Relaxed structures: Ca2TiNbO6

In Ca2TiNbO6, every Nb atom was replaced by Sb or Ta. Each began in the structure of Ca2TiNbO6, and the atoms and the lattice relaxed within its symmetry.

Ca2TiTaO6 (P4/mmm), unstable to distortion according to a learned potential, relaxed in PBE (VASP):
{"group": "P4/mmm", "cell": {"a": 3.963, "c": 7.948}, "sites": [["Ca", "2g", 0, 0, 0.2186], ["O", "2e", 0, 0.5, 0.5], ["O", "2f", 0, 0.5, 0], ["O", "2h", 0.5, 0.5, 0.2491], ["Ta", "1d", 0.5, 0.5, 0.5], ["Ti", "1c", 0.5, 0.5, 0]]}
